Relaxed structures: WMoS4

One point defect at a time was put into WMoS4: W vacancy; Li interstitial. The perfect cell has 24 atoms. Its lattice was held, and the atoms relaxed.

A neutral Li interstitial in WMoS4 (R3m), 24-atom cell, relaxed in PBE+D3(BJ) (VASP):
{"group": "R3m", "cell": {"a": 6.31, "c": 36.086}, "sites": [["Li", "3a", 0, 0, 0.4178], ["Mo", "3a", 0, 0, 0.9982], ["Mo", "9b", 0.1675, 0.335, 0.3316], ["S", "3a", 0, 0, 0.1245], ["S", "3a", 0, 0, 0.2131], ["S", "3a", 0, 0, 0.6215], ["S", "3a", 0, 0, 0.7089], ["S", "9b", 0.0002, 0.5001, 0.2125], ["S", "9b", 0.0027, 0.5013, 0.7084], ["S", "9b", 0.1668, 0.3335, 0.9549], ["S", "9b", 0.1694, 0.3388, 0.4587], ["W", "3a", 0, 0, 0.5022], ["W", "9b", 0.1685, 0.337, 0.8356]]}
